Relaxed structures: V5Ir

Films of V5Ir with (100) faces were cut to different thicknesses. Each has the bulk's composition, and bare surfaces. Indices refer to the conventional cell of the ordered crystal (Cmmm). On the cubic axes of the simpler crystal in which V and Ir aren't told apart, (100) is of the type {110}. The in-plane lattice was held at the bulk's, and all atoms relaxed.

V5Ir (Cmmm), relaxed in r2SCAN+rVV10:
{"group": "Cmmm", "cell": {"a": 4.285, "b": 12.486, "c": 2.947}, "sites": [["Ir", "2c", 0, 0.5, 0.5], ["V", "2a", 0, 0, 0], ["V", "4i", 0, 0.3294, 0], ["V", "4j", 0, 0.1658, 0.5]]}

The (100) surface of V5Ir (Cmmm), 4.3 Å film, relaxed in r2SCAN:
12
Lattice="12.5153 0 0 0 2.9547 0 0 0 15.13" pbc="T T F"
V 6.258 0 6.528
V 2.139 0 6.57
V 10.376 0 6.57
Ir 0 1.477 6.634
V 4.186 1.477 6.598
V 8.329 1.477 6.598
V 2.072 1.477 8.532
Ir 6.258 1.477 8.496
V 10.444 1.477 8.532
V 0 0 8.602
V 4.119 0 8.56
V 8.397 0 8.56

The (100) surface of V5Ir (Cmmm), 4.3 Å film, relaxed in PBEsol:
12
Lattice="12.4504 0 0 0 2.9387 0 0 0 15.13" pbc="T T F"
V 6.225 0 6.532
V 2.129 0 6.583
V 10.322 0 6.583
Ir 0 1.469 6.63
V 4.172 1.469 6.603
V 8.278 1.469 6.603
V 4.097 0 8.547
V 8.354 0 8.547
V 2.053 1.469 8.527
Ir 6.225 1.469 8.5
V 10.398 1.469 8.527
V 0 0 8.598

The (100) surface of V5Ir (Cmmm), 4.3 Å film, relaxed in r2SCAN+rVV10:
12
Lattice="12.4858 0 0 0 2.9471 0 0 0 15.13" pbc="T T F"
V 6.243 0 6.523
V 2.134 0 6.566
V 10.352 0 6.566
Ir 0 1.474 6.634
V 4.178 1.474 6.599
V 8.307 1.474 6.599
V 2.065 1.474 8.531
Ir 6.243 1.474 8.496
V 10.421 1.474 8.531
V 0 0 8.607
V 4.109 0 8.564
V 8.376 0 8.564

The (100) surface of V5Ir (Cmmm), 6.4 Å film, relaxed in r2SCAN:
18
Lattice="12.5153 0 0 0 2.9547 0 0 0 17.2601" pbc="T T F"
V 2.168 0 6.536
V 6.258 0 6.452
V 10.347 0 6.536
V 4.244 1.477 6.553
V 8.271 1.477 6.553
Ir 0 1.477 6.659
V 0 0 8.63
V 4.163 0 8.63
V 8.352 0 8.63
V 2.15 1.477 8.63
Ir 6.258 1.477 8.63
V 10.366 1.477 8.63
Ir 0 1.477 10.601
V 2.168 0 10.724
V 10.347 0 10.724
V 4.244 1.477 10.707
V 8.271 1.477 10.707
V 6.258 0 10.808

The (100) surface of V5Ir (Cmmm), 6.4 Å film, relaxed in PBEsol:
18
Lattice="12.4504 0 0 0 2.9387 0 0 0 17.2601" pbc="T T F"
V 6.225 0 6.466
V 2.156 0 6.554
V 10.294 0 6.554
V 4.225 1.469 6.573
V 8.226 1.469 6.573
Ir 0 1.469 6.657
V 0 0 8.63
V 4.135 0 8.63
V 8.315 0 8.63
V 2.129 1.469 8.63
Ir 6.225 1.469 8.63
V 10.321 1.469 8.63
Ir 0 1.469 10.603
V 2.156 0 10.706
V 10.294 0 10.706
V 4.225 1.469 10.687
V 8.226 1.469 10.687
V 6.225 0 10.794

The (100) surface of V5Ir (Cmmm), 6.4 Å film, relaxed in r2SCAN+rVV10:
18
Lattice="12.4858 0 0 0 2.9471 0 0 0 17.2601" pbc="T T F"
V 2.161 0 6.533
V 6.243 0 6.454
V 10.325 0 6.533
V 4.234 1.474 6.555
V 8.252 1.474 6.555
Ir 0 1.474 6.66
V 0 0 8.63
V 4.151 0 8.63
V 8.335 0 8.63
V 2.142 1.474 8.63
Ir 6.243 1.474 8.63
V 10.344 1.474 8.63
Ir 0 1.474 10.6
V 2.161 0 10.727
V 10.325 0 10.727
V 4.234 1.474 10.706
V 8.252 1.474 10.706
V 6.243 0 10.806

The (100) surface of V5Ir (Cmmm), 8.5 Å film, relaxed in r2SCAN+rVV10:
24
Lattice="12.4858 0 0 0 2.9471 0 0 0 19.3901" pbc="T T F"
V 2.157 0 6.524
V 6.243 0 6.501
V 10.329 0 6.524
V 4.217 1.474 6.542
V 8.269 1.474 6.542
Ir 0 1.474 6.603
V 0 0 8.575
V 4.128 0 8.634
V 8.358 0 8.634
V 2.094 1.474 8.63
Ir 6.243 1.474 8.63
V 10.392 1.474 8.63
V 2.115 0 10.756
V 6.243 0 10.815
V 10.371 0 10.756
Ir 0 1.474 10.76
V 4.149 1.474 10.76
V 8.337 1.474 10.76
V 2.026 1.474 12.849
Ir 6.243 1.474 12.788
V 10.46 1.474 12.849
V 0 0 12.889
V 4.086 0 12.866
V 8.4 0 12.866
